Relaxed structures: Sb2S3

In Sb2S3, one S atom in 21 (3-fold site) was replaced by Se or I. All runs used one cell of 35 atoms, in which the atoms and the lattice relaxed.

Se substituting for S (3-fold site) in Sb2S3 (R-3m), 1 in 21, relaxed in PBE+D3(BJ) (VASP):
{"group": "R3", "cell": {"a": 10.282, "c": 27.264}, "sites": [["S", "3a", 0, 0, 0.4996], ["S", "3a", 0, 0, 0.7137], ["S", "9b", 0.0456, 0.2373, 0.5961], ["S", "9b", 0.0463, 0.2375, 0.1662], ["S", "9b", 0.0503, 0.2398, 0.3814], ["S", "9b", 0.1412, 0.715, 0.4995], ["S", "9b", 0.1432, 0.7147, 0.7147], ["S", "9b", 0.1451, 0.715, 0.9293], ["Sb", "3a", 0, 0, 0.1133], ["Sb", "3a", 0, 0, 0.3152], ["Sb", "9b", 0.0478, 0.241, 0.9817], ["Sb", "9b", 0.0486, 0.2397, 0.7801], ["Sb", "9b", 0.1423, 0.7136, 0.316], ["Sb", "9b", 0.1428, 0.7141, 0.1136], ["Se", "3a", 0, 0, 0.9225]]}

I substituting for S (3-fold site) in Sb2S3 (R-3m), 1 in 21, relaxed in PBE+D3(BJ) (VASP):
{"group": "R3", "cell": {"a": 10.448, "c": 27.378}, "sites": [["I", "3a", 0, 0, 0.3701], ["S", "3a", 0, 0, 0.5735], ["S", "3a", 0, 0, 0.7877], ["S", "9b", 0.0466, 0.7965, 0.456], ["S", "9b", 0.0506, 0.818, 0.0199], ["S", "9b", 0.0507, 0.8129, 0.2358], ["S", "9b", 0.1356, 0.4322, 0.3535], ["S", "9b", 0.1382, 0.4181, 0.5734], ["S", "9b", 0.1401, 0.4259, 0.789], ["Sb", "3a", 0, 0, 0.1751], ["Sb", "3a", 0, 0, 0.9697], ["Sb", "9b", 0.0448, 0.8087, 0.6354], ["Sb", "9b", 0.0518, 0.8116, 0.8382], ["Sb", "9b", 0.126, 0.4084, 0.9664], ["Sb", "9b", 0.1458, 0.4237, 0.1738]]}
